Zr3TiPd12 (P-3m1)

Zr3TiPd12 was modelled from TiPd3 (P63/mmc) by replacing 75% of the Ti by Zr in an ordered pattern.

r2SCAN: meta-GGA DFT (our DFT code), gave the structure
HSE06: hybrid DFT (our DFT code), relaxed for itself
PBEsol: plane-wave DFT (our DFT code), relaxed for itself
SevenNet-l3i5: machine-learned potential, relaxed for itself

Computing times, on virtual CPUs of a shared AMD EPYC server
Method | k-points | One run
r2SCAN (our DFT code) | 7×7×4 | 93 s on 1 CPU
r2SCAN (VASP) | 7×7×4 | not given
PBEsol (our DFT code) | 7×7×4 | 63 s on 1 CPU
v2-sregTM (VASP) | 7×7×4 | not given
r2SCAN+SOC (our DFT code) | 7×7×4 | 74 s on 4 CPUs
HISS (our DFT code) | 7×7×4 | 44 s on 16 CPUs
HSE06 (our DFT code) | 7×7×4 | 41 s on 16 CPUs
SevenNet-l3i5 | n/a | under 1 s on 1 CPU
One run is the wall time to compute the 16-atom cell from scratch, at fixed geometry with those k-points, plus any analysis of its bands, orbitals and charges, which differs between methods.

HSE06 tends to make a metal's bands too wide and its moments too large, so a GGA is often nearer to measurement. The density of states is a broadened average over interpolated bands, and can be 20% or more from the value at the Fermi level itself.

Property | r2SCAN | HSE06 | PBEsol | SevenNet-l3i5
Formation energy (eV/atom) | −0.803 | −0.945 | −0.809 | −0.760
Volume per atom (Å³) | 15.69 | 15.61 | 15.35 | 16.18
Bulk modulus (GPa) | n/a | n/a | 199 | 168
Density of states within 0.4 eV of E_F (states/eV per atom) | 0.26 | 0.19 | 0.27 | n/a
Shear modulus (GPa) | n/a | n/a | 93 | 49
Debye temperature from elasticity (K) | n/a | n/a | 392 | 291

It has no band gap in r2SCAN. It has none in HISS or HSE06 either.

At 0 K, PBEsol finds no imaginary vibration at the zone centre. Its r2SCAN energy of mixing from TiPd3 and ZrPd3 in the P63/mmc structure is +7 meV/atom.

data_Zr3TiPd12
_symmetry_space_group_name_H-M 'P-3m1'
_symmetry_Int_Tables_number 164
_cell_length_a 5.612
_cell_length_b 5.612
_cell_length_c 9.206
_cell_angle_alpha 90
_cell_angle_beta 90
_cell_angle_gamma 120
loop_
_atom_site_label
_atom_site_fract_x
_atom_site_fract_y
_atom_site_fract_z
Zr1 0 0 0
Ti1 0 0 0.5
Zr2 0.3333 0.6667 0.2511
Pd1 0 0.5 0
Pd2 0 0.5 0.5
Pd3 0.336 0.168 0.2534